Relaxed structures: La2Au2GeSn

In La2Au2GeSn, every Sn atom was replaced by In or Pb. Each began in the structure of La2Au2GeSn, and the atoms and the lattice relaxed within its symmetry.

La2Au2GeSn (P3m1), relaxed in rSCAN (VASP):
{"group": "P3m1", "cell": {"a": 4.631, "c": 8.143}, "sites": [["Au", "1a", 0, 0, 0.4822], ["Au", "1c", "2/3", "1/3", 0.9718], ["Ge", "1a", 0, 0, 0.9251], ["La", "1b", "1/3", "2/3", 0.1947], ["La", "1b", "1/3", "2/3", 0.7112], ["Sn", "1c", "2/3", "1/3", 0.4287]]}

La2Au2GeIn (P3m1), relaxed in rSCAN (VASP):
{"group": "P3m1", "cell": {"a": 4.641, "c": 8.126}, "sites": [["Au", "1a", 0, 0, 0.4825], ["Au", "1c", "2/3", "1/3", 0.9864], ["Ge", "1a", 0, 0, 0.9207], ["In", "1c", "2/3", "1/3", 0.4241], ["La", "1b", "1/3", "2/3", 0.189], ["La", "1b", "1/3", "2/3", 0.7109]]}

La2Au2GePb (P3m1), relaxed in rSCAN (VASP):
{"group": "P3m1", "cell": {"a": 4.707, "c": 7.977}, "sites": [["Au", "1a", 0, 0, 0.505], ["Au", "1c", "2/3", "1/3", 0.9761], ["Ge", "1a", 0, 0, 0.9165], ["La", "1b", "1/3", "2/3", 0.1903], ["La", "1b", "1/3", "2/3", 0.7094], ["Pb", "1c", "2/3", "1/3", 0.4164]]}
